Relaxed structures from a DFT study of interstitial Cl in MgAl2O4 (Fd-3m)

They can include metastable forms and reference structures, such as a clean host or a free molecule. Learned potentials proposed many of the starting structures, and made any amorphous part.

A periodic cell (Al52ClMg26O104, charge +2, atomic moments summing to 0.9 μB), relaxed in r2SCAN:
183
Lattice="12.1271 4.0424 0 4.0424 0 12.1271 0 -12.1271 4.0424" pbc="T T T"
Mg 9.097 1.029 1.017
O 10.006 -2.159 1.88
O 1.905 -2.119 1.927
O 4.171 0.108 1.91
O 12.232 0.125 1.913
Al 2.022 -4.03 2.018
Al 8.09 -2.022 2.019
Al 6.083 -0.005 2.012
Al 12.122 2.035 2.03
O 3.933 -4.146 2.121
O 6.192 -1.919 2.127
O 7.998 -0.12 2.128
O 10.213 2.145 2.144
Mg 7.074 -5.053 3.032
Mg 3.038 -0.997 3.028
Mg 11.099 -0.995 2.992
O 6.178 -8.197 3.928
O 3.948 -5.952 3.904
O 12.013 -5.947 3.946
O 2.133 -4.153 3.915
O 10.224 -4.145 3.927
O 7.993 -1.923 3.93
O 6.194 -0.12 3.929
O 12.018 2.155 3.939
Al 2.056 -6.065 3.989
Al 4.04 -4.039 4.03
Al 12.134 -4.049 4.018
Al 6.067 -2.029 4.034
Al 8.094 -0.008 4.038
Al 10.108 2.03 4.045
O 4.176 -10.224 4.147
Al 8.084 -8.075 4.05
O 1.909 -7.976 4.122
Al 10.1 -6.056 4.052
O 5.95 -3.934 4.144
O 4.151 -2.124 4.144
O 12.238 -2.126 4.075
O 9.994 -7.957 4.165
O 8.194 -6.162 4.157
O 1.927 0.141 4.167
O 10 0.102 4.154
O 8.197 1.904 4.164
Mg 1.011 -11.117 5.05
Mg 5.059 -7.067 5.028
Mg 5.071 1.008 5.027
Mg 13.175 1.049 5.02
Mg 9.096 -3.047 5.061
O 5.973 -10.223 5.949
O 1.949 -6.162 5.87
O 4.134 -3.931 5.944
O 12.244 -3.883 5.941
O 5.939 -2.138 5.939
Al 12.159 -1.978 5.891
Al 4.062 -10.113 6.04
Al 2.032 -8.071 6.029
O 8.193 -7.966 5.963
O 9.992 -6.149 5.97
Al 4.042 -2.014 6.049
Al 10.116 0.018 6.046
O 8.214 0.094 5.966
O 9.997 1.911 5.965
O 3.946 -8.196 6.147
Al 10.105 -8.066 6.074
Al 8.076 -6.061 6.064
Al 6.035 -4.051 6.052
O 12.003 -0.05 6.115
Al 8.087 2.016 6.067
O 2.136 -9.985 6.15
O 12.017 -8.176 6.184
O 6.162 -5.963 6.173
O 7.948 -4.148 6.184
O 2.142 -1.875 6.171
O 10.253 -1.934 6.228
O 3.949 -0.073 6.181
Mg 7.016 -0.99 7.035
Mg 7.083 -9.102 7.076
Mg 3.017 -5.061 7.077
Mg 11.118 -5.01 7.081
O 12.423 -1.652 7.712
Al 2.029 -10.121 8.031
O 3.945 -10.001 7.951
O 2.18 -8.212 7.952
O 10.218 -8.183 7.992
Al 4.083 -8.095 8.03
O 7.94 -5.964 7.983
O 6.124 -4.174 7.975
O 3.95 -1.89 7.968
O 10.258 -0.169 7.994
Al 12.165 0.172 8.04
Al 12.127 -8.071 8.078
Al 6.043 -6.081 8.077
Al 7.995 -4.072 8.088
Al 9.834 -2.001 8.06
Al 4.086 -0.023 8.115
Al 14.182 2.08 8.087
O 5.941 -8.002 8.222
O 4.149 -6.19 8.2
O 12.241 -6.152 8.2
O 9.896 -3.924 8.196
O 8.056 -2.137 8.198
O 5.984 0.092 8.229
O 14.082 0.195 8.178
O 12.25 1.99 8.184
Cl 12.197 -2.779 8.831
Mg 9.067 -7.082 9.09
Mg 5.048 -3.014 9.095
Mg 9.108 0.999 9.11
Mg 14.018 -3.795 9.857
O 12.249 0.121 9.944
O 4.027 -7.997 10.013
O 12.27 -7.948 10.001
O 5.935 -6.212 10.011
O 14.053 -6.038 9.997
O 8.12 -3.943 10.003
O 9.908 -2.139 9.98
O 4.168 0.09 10.034
O 14.041 1.942 9.996
Al 2.052 -12.106 10.107
Al 6.064 -8.112 10.124
Al 12.091 -6.101 10.103
Al 4.08 -6.015 10.114
Al 9.981 -4.073 10.13
Al 8.005 -2.028 10.144
Al 6.071 -0.003 10.139
Al 14.159 0.029 10.09
Al 12.138 2.051 10.118
O 6.162 -10.013 10.237
O 7.969 -8.206 10.222
O 10.191 -5.95 10.207
O 3.941 -4.131 10.222
O 6.144 -1.911 10.247
O 14.309 -1.894 10.233
O 7.98 -0.126 10.223
O 10.232 2.129 10.206
O 12.014 -4.204 10.262
Mg 11.111 -9.059 11.093
Mg 7.032 -5.073 11.146
Mg 11.123 -1.018 11.075
Mg 15.153 3.04 11.143
Mg 3.181 -9.265 11.284
O 7.996 -10.007 12.023
O 6.161 -8.216 12.022
O 14.288 -8.142 12.013
O 12.003 -5.954 12.011
O 3.942 -5.935 12.026
O 10.192 -4.15 12.007
O 7.965 -1.916 12.031
O 6.188 -0.109 12.04
O 14.251 -0.091 12.011
O 12.029 2.136 12.014
Al 8.088 -8.089 12.13
Al 10.093 -6.076 12.135
Al 4.042 -4.016 12.139
O 14.049 -3.943 12.101
Al 14.153 -1.977 12.14
Al 8.1 -0.005 12.132
Al 10.122 2.018 12.121
Al 6.117 -10.134 12.171
O 9.996 -7.97 12.231
O 8.193 -6.177 12.228
Al 12.089 -4.046 12.169
O 5.944 -3.919 12.246
O 12.237 -2.144 12.22
Al 6.05 -2.008 12.153
O 10.017 0.099 12.226
O 4.245 -10.288 12.327
O 4.144 -2.117 12.256
Mg 5.061 -7.071 13.142
Mg 13.127 -7.071 13.147
Mg 9.088 -3.021 13.148
O 8.202 -7.972 14.029
O 10.003 -6.168 14.028
O 12.261 -3.949 14.022
O 5.989 -10.23 14.081
Al 10.11 -8.084 14.149
Al 8.095 -6.055 14.135
Al 14.164 -4.056 14.147
Al 4.074 -10.136 14.197
O 3.933 -8.213 14.231
O 6.185 -5.947 14.234
O 14.272 -5.95 14.243
O 12.018 -8.181 14.266
Mg 7.106 -9.094 15.166

A periodic cell (Al52ClMg26O104, charge +1), relaxed in r2SCAN:
183
Lattice="12.1271 4.0424 0 4.0424 0 12.1271 0 -12.1271 4.0424" pbc="T T T"
Mg 9.099 1.01 0.999
O 1.934 -2.126 1.915
O 10.021 -2.15 1.939
O 4.134 0.142 1.919
O 12.264 0.116 1.937
Al 8.117 -2.035 2.035
O 6.177 -1.898 2.031
Al 6.051 0.039 2.025
Al 12.14 2.03 2.024
Al 2.023 -4.047 2.053
O 7.973 -0.105 2.113
O 10.227 2.131 2.121
O 3.907 -4.192 2.169
Mg 7.087 -5.064 3.034
Mg 3.025 -0.979 3.036
Mg 11.133 -1.011 3.035
O 6.194 -8.183 3.906
O 3.935 -5.97 3.947
O 12.032 -5.969 3.935
O 10.227 -4.17 3.939
O 7.961 -1.908 3.904
O 6.166 -0.108 3.901
O 12.027 2.14 3.931
Al 2.019 -6.076 4.043
Al 10.125 -6.074 4.046
O 2.134 -4.159 3.951
Al 12.138 -4.061 4.037
Al 4.051 -4.049 4.045
Al 6.064 -2.017 4.013
Al 8.078 0.014 4.011
Al 10.113 2.027 4.029
O 4.154 -10.188 4.144
Al 8.099 -8.062 4.055
O 10.008 -7.986 4.141
O 8.208 -6.178 4.148
O 5.968 -3.917 4.107
O 4.162 -2.117 4.115
O 12.235 -2.15 4.139
O 1.904 0.143 4.141
O 9.989 0.112 4.119
O 8.204 1.919 4.141
O 1.916 -7.981 4.151
Mg 5.07 -7.096 5.04
Mg 9.073 -3.05 5.018
Mg 5.077 1.044 5.028
Mg 13.164 1.037 5.045
Mg 1.023 -11.116 5.059
O 5.956 -10.186 5.947
O 8.203 -7.974 5.947
O 1.891 -6.184 5.941
O 10.002 -6.184 5.947
O 12.232 -3.951 5.938
O 4.196 -3.919 5.897
O 5.966 -2.115 5.914
O 8.179 0.112 5.917
O 10.013 1.896 5.942
Al 6.075 -4.038 6.034
Al 12.097 -2.066 6.024
Al 4.07 -1.977 6.027
Al 10.061 -0.02 6
Al 4.039 -10.081 6.063
Al 2.016 -8.084 6.063
Al 10.117 -8.087 6.058
Al 8.088 -6.067 6.058
O 10.181 -1.914 6.122
O 2.148 -1.835 6.143
O 12.013 -0.128 6.113
O 3.94 -0.048 6.142
Al 8.102 2.022 6.056
O 2.13 -9.979 6.172
O 3.93 -8.174 6.176
O 12.027 -8.193 6.17
O 6.169 -5.96 6.157
O 7.967 -4.162 6.154
Mg 3.16 -5.167 6.956
Mg 7.089 -9.085 7.07
Mg 11.111 -5.056 7.062
Mg 7.063 -0.998 7.051
O 11.914 -1.972 7.922
O 4.024 -1.777 7.935
O 10.159 -0.115 7.913
Al 11.996 -0.061 7.925
O 3.93 -9.979 7.97
O 2.127 -8.172 7.98
O 10.222 -8.192 7.969
O 7.969 -5.966 7.96
O 6.156 -4.162 7.951
O 2.679 -3.6 7.973
Al 10.046 -2.061 8.045
Al 2.013 -10.077 8.079
Al 4.051 -8.088 8.093
Al 12.127 -8.072 8.083
Al 6.071 -6.076 8.078
Al 8.055 -4.062 8.069
Al 4.093 0.066 8.056
Al 14.217 2.159 8.056
O 5.968 -7.984 8.192
O 4.173 -6.195 8.221
O 12.226 -6.162 8.195
O 9.956 -3.961 8.164
O 8.155 -2.147 8.166
O 5.99 0.143 8.192
O 12.307 1.799 8.193
O 13.76 -0.495 8.413
Mg 9.102 -7.068 9.085
Mg 5.021 -3.033 9.051
Mg 13.142 -2.971 9.098
Mg 9.098 1.003 9.11
O 4.191 -8.001 10.007
O 12.239 -7.96 10.004
O 5.983 -6.196 10
O 14.032 -6.146 9.994
O 8.162 -3.953 9.976
O 9.932 -2.173 9.952
O 4.164 0.109 9.988
O 14.029 1.817 9.991
Al 2.034 -12.077 10.073
Al 6.096 -8.098 10.099
Al 12.124 -6.041 10.093
Al 10.086 -4.059 10.065
Al 8.045 -2.042 10.072
Al 6.069 0 10.1
Al 12.149 2.159 10.105
O 6.202 -9.996 10.214
O 8.003 -8.196 10.212
Al 4.099 -6.117 10.15
O 10.206 -5.936 10.221
O 12.014 -4.132 10.206
O 6.165 -1.926 10.221
O 7.969 -0.117 10.217
Al 14.317 -0.078 10.21
O 10.244 2.17 10.183
O 4.014 -4.185 10.271
O 14.334 -1.988 10.321
Cl 11.947 -0.151 10.286
Mg 3.049 -9.092 11.112
Mg 11.137 -9.116 11.113
Mg 7.072 -5.065 11.117
Mg 15.177 3.017 11.113
Mg 10.587 -1.548 11.638
O 8.008 -9.993 12.014
O 6.209 -8.197 12.018
O 14.263 -8.138 12.02
O 11.999 -5.926 12.011
O 10.216 -4.06 12.006
O 8.051 -1.908 12.011
O 6.182 -0.123 12.023
O 12.038 2.17 12.001
Al 6.1 -10.093 12.132
Al 8.11 -8.084 12.115
O 3.992 -5.97 12.07
Al 10.104 -6.048 12.121
Al 12.162 -4.053 12.133
Al 6.074 -2.025 12.132
O 14.319 -0.127 12.065
Al 8.062 0.034 12.134
O 4.178 -10.193 12.24
O 10.024 -7.968 12.228
O 8.21 -6.163 12.24
Al 4.104 -4.068 12.18
O 4.172 -2.143 12.241
Al 14.196 -2.064 12.18
O 14.065 -3.969 12.269
O 5.999 -3.929 12.268
O 12.279 -2.175 12.283
O 9.952 0.144 12.266
Mg 13.151 -7 13.122
Mg 5.088 -7.113 13.163
Mg 9.012 -3.11 13.217
O 5.968 -10.216 14.046
O 8.206 -7.973 14.031
O 9.998 -6.156 14.029
Al 10.105 -8.057 14.134
O 12.257 -3.955 14.056
Al 4.06 -10.111 14.157
O 12.05 -8.147 14.226
Al 8.078 -6.082 14.16
Al 14.165 -4.063 14.169
O 3.949 -8.211 14.269
O 6.176 -5.965 14.272
O 14.281 -5.962 14.27
Mg 7.075 -9.082 15.153
Al 10.111 -10.091 16.16

A periodic cell (Al24ClMg12O48, charge +1), relaxed in r2SCAN:
85
Lattice="-8.0847 -4.0424 4.0424 -4.0424 4.0424 8.0847 -4.0424 8.0847 -4.0424" pbc="T T T"
Al -4.048 6.083 -2.095
O -5.966 6.195 -1.992
O -4.145 6.196 -0.232
O -5.956 8.007 -0.235
O -9.986 3.935 -0.132
Al -6.08 6.065 -0.122
Al -2.065 2.031 -0.014
Al -8.096 4.054 -0.007
O -3.962 1.904 0.091
O -6.174 4.174 0.09
O -7.972 5.967 0.087
Mg -11.103 5.076 0.948
Mg -7.12 0.986 0.994
Mg -7.039 9.074 1.004
O -3.952 0.117 1.903
O -10.225 1.947 1.893
O -2.161 1.926 1.882
O -8.001 4.139 1.89
Al -2.039 0.023 1.954
Al -4.06 2.018 2.02
O -12.241 3.963 2.023
Al -6.094 3.98 1.992
O -6.283 5.846 1.951
Al -8.138 6.053 1.982
Al -10.137 0.065 2.051
O -4.19 3.92 2.136
O -9.991 6.157 2.131
Cl -4.909 7.236 2.059
O -8.192 7.959 2.114
O -8.222 -0.11 2.153
O -5.991 2.122 2.15
Mg -5.06 -0.996 3.022
Mg -9.1 3.018 3.015
O -8.248 -1.913 3.92
O -10.05 -0.109 3.923
O -4.183 2.124 3.947
Al -12.091 4.09 3.853
O -8.088 6.164 3.934
Mg -5.77 6.362 3.911
O -9.979 7.958 3.914
Al -8.116 0.001 4.041
O -5.975 4.021 3.958
Al -10.085 6.07 4.035
Al -8.096 8.124 4.035
Al -6.084 2.003 4.058
Al -4.021 4.006 4.071
O -10.198 4.16 4.137
O -11.997 5.964 4.121
O -7.973 10.007 4.112
O -6.198 0.095 4.156
O -7.993 1.918 4.169
O -6.216 8.219 4.226
Mg -11.188 1.042 5.05
Mg -11.111 9.088 5.012
Mg -7.23 4.908 5.178
O -7.988 0.089 5.948
O -10.143 5.987 5.914
O -8.008 8.225 5.946
O -6.199 1.9 5.958
O -3.926 4.121 5.988
O -11.818 4.377 6.021
Al -6.064 -0.005 6.053
Al -8.122 1.964 6.091
Al -10.039 4.038 6.087
Al -12.087 6.187 6.051
O -5.991 6.167 6.058
O -10.039 2.125 6.179
O -8.236 3.848 6.242
O -13.993 6.174 6.152
O -12.221 8.015 6.162
Mg -9.12 -1.021 7.057
Mg -5.073 3.025 7.07
Mg -9.088 7.105 7.075
O -8.232 2.095 7.988
O -10.005 3.916 8.001
O -12.215 6.213 7.964
Al -10.145 2.009 8.098
Al -8.121 4.012 8.124
O -6.212 4.165 8.15
Al -14.126 6.054 8.063
O -10.218 0.087 8.2
O -12.015 1.85 8.287
O -10.216 1.901 10.026
Al -10.11 -0.002 10.105
Al -12.098 2.003 10.148

A periodic cell (Al24ClMg12O48, atomic moments summing to 0.9 μB), relaxed in r2SCAN:
85
Lattice="-8.0847 -4.0424 4.0424 -4.0424 4.0424 8.0847 -4.0424 8.0847 -4.0424" pbc="T T T"
Al -4.045 6.102 -2.056
O -5.929 6.231 -1.948
Al -2.071 2.032 -0.098
O -9.997 4.004 -0.079
O -4.113 6.217 -0.122
O -5.924 8.013 -0.133
Al -8.028 4.104 -0.045
O -6.101 4.22 0.043
Al -6.011 6.109 -0.037
O -3.927 1.947 0.095
O -7.932 6.015 0.074
Mg -11.196 5.234 0.971
Mg -7.014 9.119 1.008
Mg -7.103 1.118 1.051
O -10.255 1.968 1.829
O -7.813 4.155 1.816
O -3.896 0.168 1.926
O -2.086 1.949 1.86
O -6.112 6.004 1.879
Al -1.982 0.056 1.997
Al -3.958 2.084 1.989
Al -5.966 4.083 1.956
Al -7.986 6.049 2.003
O -8.236 7.968 2.044
O -8.22 -0.09 2.089
O -5.845 2.182 2.093
O -12.178 3.974 2.118
O -4.063 3.99 2.103
O -9.75 5.651 2.234
Mg -9.574 3.665 2.499
Mg -5.047 -0.944 3.022
Mg -5.035 7.113 3.035
O -8.286 -1.949 3.779
O -10.083 -0.129 3.797
Cl -8.201 2.289 3.817
O -4.07 2.165 3.925
O -5.862 3.975 3.901
O -8.137 6.243 3.932
O -9.99 8 3.861
Al -8.162 -0.123 4.022
Al -5.903 2.095 3.974
Al -3.964 4.097 4.007
Al -10.106 6.077 4.04
Al -8.081 8.115 4.013
O -6.237 0.246 4.089
Al -12.131 4.092 4.083
O -6.184 8.254 4.089
O -8.014 10.027 4.077
O -10.266 4.189 4.246
O -12.04 5.998 4.203
Mg -10.97 1.082 5.039
Mg -7.088 5.033 4.989
Mg -11.085 9.126 5.044
O -8.58 0.507 5.715
O -7.313 -1.074 5.939
O -6.278 1.963 5.906
O -3.93 4.175 5.914
O -7.992 8.252 5.89
Al -6.012 0.129 6.018
O -12.062 4.247 6.002
O -10.218 6.041 5.959
Al -6.085 8.124 5.992
Al -10.162 4.156 6.12
Al -12.14 6.136 6.061
O -5.999 6.187 6.066
Al -8.19 2.184 6.187
O -8.211 4.026 6.222
O -14.052 6.251 6.169
O -12.24 8.047 6.166
O -10.097 2.324 6.265
Mg -9.016 -0.95 7.012
Mg -5.074 3.091 7.032
Mg -9.043 7.122 7.044
O -8.206 2.193 8.022
O -10 4.032 8.048
Al -14.171 6.121 8.04
O -12.242 6.245 7.956
Al -10.13 2.109 8.126
Al -8.109 4.114 8.129
O -10.169 0.177 8.189
O -12.012 1.949 8.182
O -6.192 4.179 8.166
Al -12.177 2.042 10.031
O -10.236 1.968 10.015
Al -10.107 0.065 10.102

A periodic cell (Al24ClMg12O48, charge +3, net moment 2 μB), relaxed in HSE06:
85
Lattice="-8.0847 -4.0424 4.0424 -4.0424 4.0424 8.0847 -4.0424 8.0847 -4.0424" pbc="T T T"
Al -4.096 6.069 -2.044
O -6 6.187 -1.919
Al -2.032 2.016 -0.065
O -10.017 3.928 -0.094
O -4.226 6.221 -0.124
O -6.005 7.971 -0.126
O -3.955 1.918 0.024
Al -8.114 4.041 0.01
Al -6.116 5.996 -0.042
O -6.189 4.144 0.132
O -7.992 5.944 0.137
Mg -7.082 1.025 1.019
Mg -11.161 5.067 0.993
O -2.135 1.915 1.82
Al -4.036 2.062 1.839
Al -2.06 0.017 1.925
O -3.95 0.157 1.882
O -10.262 1.901 1.905
O -7.955 4.145 1.939
O -6.171 6.071 1.935
Mg -6.178 8.25 1.864
Al -6.049 4.056 2.029
Al -8.141 6.008 2.044
O -8.226 -0.092 2.116
O -12.288 3.945 2.127
O -4.172 3.993 2.109
O -10.031 6.173 2.126
O -5.931 2.135 2.174
O -8.181 7.911 2.184
Mg -9.167 3.056 3.004
Mg -5.043 -0.966 3.051
Mg -4.901 6.921 3.224
O -3.81 2.325 3.707
O -8.218 -1.898 3.92
O -10.046 -0.116 3.9
O -8.235 6.158 3.944
O -10.036 7.976 3.919
Al -8.167 -0.007 4.035
Al -6.33 2.06 4.01
O -5.915 3.905 3.952
Al -12.085 4.07 3.993
Al -3.992 4.152 4.047
Al -10.131 6.064 4.038
O -6.189 8.194 4.02
O -6.233 0.151 4.143
O -8.112 1.918 4.143
Al -8.149 8.073 4.089
O -8.012 9.986 4.145
O -10.258 4.147 4.169
O -12.042 5.95 4.154
Cl -3.857 1.223 4.822
Mg -11.129 1.044 5.012
Mg -11.159 9.101 5.038
Mg -7.096 5.039 5.061
O -8.045 0.113 5.944
O -6.24 1.913 5.908
O -3.914 4.132 5.949
O -7.991 8.195 5.938
O -12.187 4.152 5.954
O -10.248 5.931 5.954
Al -12.079 6.104 6.05
Al -6.186 -0.017 6.072
Al -8.168 2.019 6.073
O -8.233 3.92 6.149
Al -10.116 4.034 6.074
O -5.944 6.184 6.118
Al -6.082 8.079 6.059
O -10.062 2.147 6.196
O -14.058 6.178 6.192
O -12.251 7.966 6.188
Mg -5.079 3.017 7.035
Mg -9.129 7.085 7.038
Mg -9.155 -1.033 7.069
O -8.201 2.152 7.965
O -10.024 3.95 7.969
Al -8.103 4.047 8.042
O -12.288 6.171 7.956
Al -10.055 2.044 8.13
O -6.2 4.151 8.136
Al -14.203 6.1 8.148
O -10.17 0.147 8.224
O -11.921 1.893 8.298
O -10.192 1.931 10.047
Al -10.108 0.058 10.12
Al -12.103 2.03 10.156

A periodic cell (Al24ClMg12O48, charge +2, net moment 1 μB), relaxed in HSE06:
85
Lattice="-8.0847 -4.0424 4.0424 -4.0424 4.0424 8.0847 -4.0424 8.0847 -4.0424" pbc="T T T"
Al -4.07 6.067 -2.055
O -5.976 6.18 -1.93
Al -2.037 1.999 -0.064
O -9.989 3.944 -0.085
O -4.162 6.176 -0.148
O -5.938 7.966 -0.123
O -3.964 1.918 0.03
Al -8.085 4.051 0.011
Al -6.067 6.053 -0.044
O -6.166 4.172 0.146
O -7.975 5.958 0.143
Mg -7.073 1.021 1.033
Mg -11.153 5.059 0.983
O -2.134 1.916 1.82
Al -4.033 2.054 1.848
Mg -6.196 8.344 1.782
O -3.952 0.154 1.891
O -10.242 1.884 1.872
O -6.171 6.079 1.939
Al -2.043 0.011 1.983
Al -6.044 4.072 2.03
O -7.943 4.155 1.953
Al -8.135 6.017 2.035
O -8.227 -0.106 2.115
O -12.257 3.932 2.098
O -4.174 3.996 2.118
O -10.038 6.173 2.123
O -5.926 2.129 2.198
O -8.214 7.922 2.165
Mg -9.192 3.063 2.982
Mg -5.044 -0.965 3.069
Mg -4.913 6.944 3.196
O -3.778 2.329 3.699
O -8.228 -1.912 3.917
O -10.055 -0.132 3.89
O -8.238 6.167 3.933
O -10.044 7.977 3.913
Al -8.193 -0.021 4.036
Al -6.372 2.054 4.017
O -5.915 3.888 3.967
Al -12.12 4.046 3.984
Al -10.144 6.058 4.045
O -6.19 8.192 4.009
O -6.294 0.133 4.147
O -8.147 1.917 4.141
Al -3.986 4.151 4.059
Al -8.146 8.083 4.072
O -7.998 9.982 4.128
O -10.263 4.148 4.168
O -12.033 5.951 4.157
Cl -4.002 1.221 4.792
Mg -11.117 1.032 5.014
Mg -11.149 9.112 5.044
Mg -7.109 5.041 5.055
O -6.287 1.905 5.919
O -7.984 8.184 5.918
O -8.081 0.106 5.951
O -3.916 4.127 5.953
O -12.162 4.151 5.964
O -10.249 5.936 5.957
Al -6.082 8.073 6.037
Al -6.227 -0.032 6.082
Al -8.195 2.017 6.082
Al -10.141 4.042 6.075
Al -12.106 6.118 6.079
O -5.947 6.17 6.117
Al -14.133 8.096 6.082
O -10.07 2.15 6.209
O -8.244 3.921 6.153
O -13.995 6.188 6.204
O -12.219 7.995 6.199
Mg -5.08 3.006 7.035
Mg -9.135 7.102 7.039
Mg -9.165 -1.054 7.095
O -8.21 2.153 7.972
O -10.02 3.943 7.98
O -12.223 6.194 8.003
Al -10.065 2.041 8.146
Al -8.099 4.044 8.053
O -6.202 4.144 8.148
Al -14.154 6.105 8.097
O -10.167 0.156 8.223
O -11.942 1.899 8.29
O -10.193 1.924 10.055
Al -12.099 2.017 10.153

A periodic cell (Al24ClMg12O48, charge +1), relaxed in HSE06:
85
Lattice="-8.0847 -4.0424 4.0424 -4.0424 4.0424 8.0847 -4.0424 8.0847 -4.0424" pbc="T T T"
Al -4.037 6.031 -2.047
Al -6.012 8.095 -2.035
O -5.897 6.206 -1.92
Al -2.055 1.983 -0.074
O -4.11 6.199 -0.121
O -5.884 8.002 -0.13
O -9.955 3.943 0.036
Al -7.995 4.065 -0.014
Al -5.998 6.093 -0.01
O -3.902 1.881 0.097
O -6.091 4.187 0.095
O -7.91 5.992 0.094
Mg -11.223 5.168 0.876
Mg -6.978 9.086 1.046
Mg -7.041 1.064 1.083
O -3.864 0.129 1.932
O -10.259 1.89 1.871
O -2.044 1.895 1.874
O -7.865 4.224 1.863
O -6.1 6.002 1.898
Al -3.917 2.05 1.987
Al -5.888 4.106 1.984
Al -8.011 6.107 1.997
O -8.216 -0.089 2.141
O -5.775 2.171 2.109
O -12.084 3.943 2.125
O -4.006 3.972 2.111
O -9.973 6.069 2.097
O -8.219 7.984 2.075
Mg -9.827 3.738 2.329
Mg -5.014 -0.965 3.039
Mg -4.992 7.077 3.065
Cl -8.061 2.72 3.374
O -8.253 -1.904 3.852
O -10.075 -0.214 3.883
O -3.99 2.146 3.935
O -5.779 3.974 3.912
O -8.178 6.185 3.896
O -9.991 7.974 3.889
Al -8.154 -0.1 4.047
Al -5.796 2.056 4.012
Al -3.923 4.088 4.034
Al -8.078 8.09 4.019
O -6.231 0.195 4.099
Al -12.105 4.067 4.096
Al -10.097 6.084 4.077
O -6.172 8.192 4.119
O -7.985 9.987 4.104
O -10.24 4.195 4.186
O -12.007 5.984 4.201
O -8.558 1.641 4.456
Mg -10.974 1.088 5.004
Mg -7.078 4.992 4.995
Mg -11.064 9.082 5.089
O -6.229 1.945 5.853
O -7.99 8.183 5.909
O -7.941 0.021 5.999
Al -6.077 -0.008 6.039
O -11.998 4.183 5.996
O -3.88 4.156 5.976
O -10.184 5.976 5.973
Al -6.08 8.069 6.04
Al -10.088 4.053 6.11
Al -12.088 6.08 6.104
O -5.96 6.142 6.102
Al -14.116 8.109 6.105
Al -8.118 1.987 6.222
O -8.185 3.898 6.195
O -14.003 6.212 6.215
O -12.212 8.003 6.218
O -10.031 2.159 6.328
Mg -5.055 3.022 7.027
Mg -9.103 -1.027 7.126
Mg -9.036 7.068 7.085
O -9.958 3.971 8.049
O -12.199 6.198 8.004
O -8.155 2.135 8.053
Al -8.065 4.048 8.118
Al -14.134 6.037 8.079
O -11.966 1.935 8.232
Al -10.086 2.071 8.172
O -6.136 4.135 8.185
O -10.148 0.147 8.254
O -10.205 1.928 10.068
Al -12.144 2.027 10.071

A periodic cell (Al24ClMg12O48, net moment 1 μB), relaxed in HSE06:
85
Lattice="-8.0847 -4.0424 4.0424 -4.0424 4.0424 8.0847 -4.0424 8.0847 -4.0424" pbc="T T T"
Al -2.077 4.114 -1.959
Al -4.118 6.056 -2.027
O -6.035 6.211 -1.947
O -4.333 6.096 -0.176
O -10.055 3.977 -0.087
O -6.047 7.985 -0.142
Al -2.098 2.051 0.014
Al -8.149 4.074 0.027
Al -6.16 6.028 -0.039
O -3.995 1.915 0.123
O -6.26 4.122 0.054
O -8.048 5.97 0.106
Mg -7.156 1.012 1.01
Mg -11.162 5.095 1.031
Mg -7.11 9.131 1.021
O -6.202 5.895 1.817
O -3.998 0.14 1.944
O -2.197 1.929 1.93
O -8.013 4.144 1.875
Al -2.104 0.019 2.01
O -10.29 1.986 1.975
Al -4.102 2.052 2.034
Al -6.118 4.024 1.98
Al -8.085 6.066 2.024
O -6.016 2.136 2.148
O -12.307 3.949 2.108
O -4.202 3.945 2.133
O -8.251 8.03 2.106
O -8.251 -0.091 2.18
O -10.008 6.184 2.189
Mg -5.116 -0.988 3.041
Mg -9.134 3.106 3.116
Mg -5.687 6.598 3.557
O -7.669 6.407 3.819
Al -12.284 3.96 3.934
O -6.009 3.972 3.943
O -8.271 -1.894 3.965
O -10.065 -0.079 3.974
O -4.223 2.149 3.951
O -9.977 7.919 3.996
Al -8.06 8.164 4.041
Al -8.145 0.017 4.077
Al -6.128 2.034 4.066
Al -4.099 4.038 4.068
Al -10.238 6.113 4.075
O -6.234 0.115 4.173
O -8.02 1.909 4.225
O -9.031 4.815 4.165
O -12.074 5.87 4.188
O -8.03 10.034 4.168
O -6.172 8.343 4.258
O -10.597 3.58 4.395
Mg -11.184 1.135 5.065
Mg -7.247 4.976 5.101
Mg -11.129 9.081 5.073
O -7.979 0.066 6.017
O -6.212 1.891 6.004
O -4 4.156 6.001
O -10.354 5.892 6.002
O -8.036 8.206 5.961
Al -6.069 0.001 6.061
Al -9.989 3.975 6.089
Al -12.21 6.205 6.124
Al -8.103 1.955 6.164
O -14.097 6.231 6.2
O -6.027 6.193 6.161
O -12.301 8.024 6.176
O -9.98 2.044 6.301
O -8.169 3.845 6.328
Cl -12.392 3.918 6.285
Mg -9.176 -1.009 7.103
Mg -5.125 3.057 7.104
Mg -9.148 7.064 7.073
O -10.029 3.923 8.016
O -12.294 6.241 8.003
Al -10.159 2.009 8.144
O -8.231 2.099 8.077
Al -8.132 4.02 8.167
O -6.23 4.182 8.225
Al -14.186 6.129 8.151
O -10.28 0.093 8.252
O -12.079 1.878 8.266
O -10.293 1.921 10.04
Al -10.196 0.027 10.145
Al -12.198 2.027 10.153
